Relaxed structures: CsKIn2F6

Biaxial strain was applied to CsKIn2F6 in the (10-10) plane. Positive strain is tensile. Indices refer to the conventional cell of the ordered crystal (R3). The atoms and the rest of the lattice relaxed, so that the only stress is the imposed one.

CsKIn2F6 (R3), +0.8% biaxial strain in the (10-10) plane, relaxed in r2SCAN (VASP):
10
Lattice="0.0006 -5.2098 3.7725 -3.3383 -5.2264 -1.9096 3.3377 -5.2264 -1.9085" pbc="T T T"
F -0.373 -9.196 -2.169
In 3.337 -5.225 -1.908
F 1.643 -6.429 -1.678
F -2.251 -6.415 -0.58
K -0.008 -12.053 -0.045
In -0.003 -7.846 -0.027
Cs 0.008 -3.921 -0.016
F 2.095 -9.139 0.767
F -1.769 -9.118 1.378
F 0.659 -6.369 2.165

CsKIn2F6 (R3), +1.6% biaxial strain in the (10-10) plane, relaxed in r2SCAN (VASP):
10
Lattice="0.002 -5.242 3.7221 -3.3655 -5.2725 -1.9051 3.3635 -5.2725 -1.9015" pbc="T T T"
In -0.003 -10.542 -3.806
F -0.386 -9.327 -2.127
F 1.683 -6.5 -1.687
F -2.25 -6.469 -0.606
K -0.017 -12.156 -0.089
In -0.006 -7.907 -0.051
Cs 0.016 -3.946 -0.028
F 2.101 -9.205 0.757
F -1.817 -9.161 1.347
F 0.678 -6.373 2.103

CsKIn2F6 (R3), +1.6% biaxial strain in the (10-10) plane, relaxed in PBEsol (GPAW):
10
Lattice="-0.0017 -5.2374 3.711 -3.3423 -5.2598 -1.8851 3.344 -5.2598 -1.888" pbc="T T T"
F -0.39 -9.267 -2.124
In 3.343 -5.258 -1.887
F 1.658 -6.474 -1.638
F -2.225 -6.444 -0.578
K -0.013 -12.154 -0.065
In -0.002 -7.884 -0.035
Cs 0.018 -3.933 -0.023
F 2.091 -9.198 0.733
F -1.786 -9.163 1.351
F 0.65 -6.391 2.098

CsKIn2F6 (R3), +2.4% biaxial strain in the (10-10) plane, relaxed in r2SCAN (VASP):
10
Lattice="0.0457 -5.2852 3.6429 -3.4141 -5.3129 -1.9008 3.368 -5.313 -1.8189" pbc="T T T"
In -0.046 -10.62 -3.711
F -0.414 -9.823 -1.801
F 1.694 -6.563 -1.701
F -2.168 -6.628 -0.827
K -0.051 -12.087 -0.194
In -0.017 -7.964 -0.07
Cs 0.039 -3.956 -0.034
F 2.136 -9.159 0.971
F -1.874 -9.159 1.389
F 0.653 -6.265 1.913

CsKIn2F6 (R3), +2.4% biaxial strain in the (10-10) plane, relaxed in PBEsol (GPAW):
10
Lattice="0.0353 -5.2706 3.6194 -3.3871 -5.3053 -1.8894 3.3518 -5.3053 -1.8267" pbc="T T T"
In -0.038 -10.606 -3.707
F -0.399 -9.798 -1.803
F 1.671 -6.549 -1.681
F -2.149 -6.632 -0.826
K -0.045 -12.068 -0.218
In -0.006 -7.943 -0.078
Cs 0.05 -3.943 -0.032
F 2.117 -9.134 0.934
F -1.848 -9.153 1.382
F 0.611 -6.25 1.88

CsKIn2F6 (R3), +2.4% biaxial strain in the (10-10) plane, other dimensions held, relaxed in r2SCAN (VASP):
10
Lattice="0 -5.3037 3.8238 -3.391 -5.3037 -1.9119 3.391 -5.3037 -1.9119" pbc="T T T"
F -0.385 -9.316 -2.189
F 1.69 -6.501 -1.656
F -2.296 -6.485 -0.577
In -0.001 -15.905 0.001
K -0.007 -12.293 -0.012
In 0.001 -7.99 -0.002
Cs 0.014 -3.97 -0.007
F 2.15 -9.3 0.799
F -1.815 -9.28 1.427
F 0.649 -6.472 2.215

CsKIn2F6 (R3), +2.4% biaxial strain in the (10-10) plane, other dimensions held, relaxed in PBEsol (GPAW):
10
Lattice="0 -5.2937 3.7995 -3.3695 -5.2937 -1.8998 3.3695 -5.2937 -1.8998" pbc="T T T"
F -0.391 -9.293 -2.17
F 1.668 -6.486 -1.625
F -2.266 -6.478 -0.577
In -0.002 -15.876 0.001
K -0.004 -12.285 -0.011
In 0.003 -7.965 0
Cs 0.016 -3.954 -0.006
F 2.138 -9.278 0.78
F -1.787 -9.267 1.424
F 0.625 -6.463 2.184
